Sr2La2GeSi3 (Pmm2)

Sr2La2GeSi3 was built from Ba4GeSi3 (Pmm2) by replacing Ba by La, then making a 1 + 1 superlattice of La and Sr (100) planes (on the ordered crystal's own axes).

How was it computed?
The geometry is from r2SCAN (our DFT code, 500 eV cutoff) under symmetry constraints. Single-point runs followed with the hybrid HSE12s+SOC (our DFT code). Values from the hybrid HSE06 (our DFT code) and PBEsol (our DFT code) follow a separate relaxation.

Computing times, on virtual CPUs of a shared AMD EPYC server
Method | k-points | One run
r2SCAN (our DFT code) | 9×8×3 | 1.7 min on 1 CPU
r2SCAN (VASP) | 9×8×3 | not given
PBEsol (our DFT code) | 9×8×3 | 62 s on 1 CPU
SCAN (VASP) | 9×8×3 | not given
SCAN+rVV10 (VASP) | 9×8×3 | not given
HSE12s+SOC (our DFT code) | 9×8×3 | 6.9 min on 16 CPUs
HSE06 (our DFT code) | 9×8×3 | 1.7 min on 6 CPUs
One run is the wall time to compute the 8-atom cell from scratch, at fixed geometry with those k-points, plus any analysis of its bands, orbitals and charges, which differs between methods.

HSE06 tends to make a metal's bands too wide and its moments too large, so a GGA is often nearer to measurement. HSE12s+SOC tends to make a metal's bands too wide and its moments too large, so a GGA is often nearer to measurement. HSE12s is a refit of the screened hybrid HSE06, with more exact exchange of half the range. The density of states is a broadened average over interpolated bands, and can be 20% or more from the value at the Fermi level itself.

Where are the atoms?
The crystal is orthorhombic, Pmm2 (No. 25), with a = 4.037 Å, b = 4.678 Å, c = 11.365 Å. Its sites are Si 1b (0, 1/2, 0.2047), 1c (1/2, 0, 0.5696), 1d (1/2, 1/2, 0.0734); Ge 1a (0, 0, 0.7089); Sr 1a (0, 0, 0.9962), 1b (0, 1/2, 0.4940); La 1c (1/2, 0, 0.2756), 1d (1/2, 1/2, 0.7750).

What does the calculation predict?
Method | Formation energy (eV/atom) | Volume per atom (Å³) | Density of states within 0.4 eV of E_F (states/eV per atom)
r2SCAN | −0.673 | 26.83 | 0.64
HSE06 | −0.647 | 26.66 | 0.55
PBEsol | −0.642 | 25.79 | 0.66
HSE12s+SOC | n/a | n/a | 0.57

It has no band gap in r2SCAN. It has none in HSE12s+SOC or HSE06 either.

What is known of its stability?
At 0 K, the machine-learned potential PET-MAD-S 1.6 finds no imaginary vibration in a supercell of 64 atoms.